GeVCSn (P-4m2)

This crystal was built from GeSiCSn (P-4m2; itself made from SiC by substitution) by replacing Si by V.

The geometry is from PBE (VASP, 520 eV cutoff) under symmetry constraints. Values from the machine-learned potential PET-OMat-S follow a separate relaxation.

Computing times, on virtual CPUs of a shared server
Method | k-points | One run
PBE (VASP) | 10×10×3 | 3.7 min on 4 CPUs
PET-OMat-S | n/a | under 1 s on 1 CPU
One run is the wall time to compute the 8-atom cell from scratch, at fixed geometry with those k-points, plus any analysis of its bands, orbitals and charges, which differs between methods.

The cell's proportions changed by 35% as it relaxed. A machine-learned potential finds that this structure, once disturbed, distorts and gains at least 90 meV per atom. The density of states is a broadened average over interpolated bands, and can be 20% or more from the value at the Fermi level itself. The formation energy's elemental references include diamond-cubic C. Bulk GeVCSn was computed with parallel spins. At its relaxed geometry under PBE, one antiparallel start ends about 50 meV per magnetic atom higher, and no other order was tried.

Property | PBE | PET-OMat-S
Formation energy (eV/atom) | 0.545 | 0.552
Spin moment per atom (μB) | 0.25 | n/a
Volume per atom (Å³) | 18.56 | 18.58
Bulk modulus (GPa) | n/a | 76
Density of states at E_F (states/eV per atom) | 0.59 | n/a

It has no band gap in PBE, and the states at the Fermi level are mainly V d. Local-orbital LDA in the program CP2K disagrees on the volume per atom, giving 17.21 Å³.

At 0 K, PET-OMat-S finds it unstable, with imaginary vibration in a supercell of 32 atoms (down to 43i cm⁻¹). In PBE it is unstable against its elements.

Tetragonal, P-4m2 (No. 115), with a = 3.333 Å, c = 13.362 Å
C 2g (0, 1/2, 0.3946)
V 2e (0, 0, 0.3181)
Ge 2g (1/2, 0, 0.1764)
Sn 1b (1/2, 1/2, 0), 1c (1/2, 1/2, 1/2)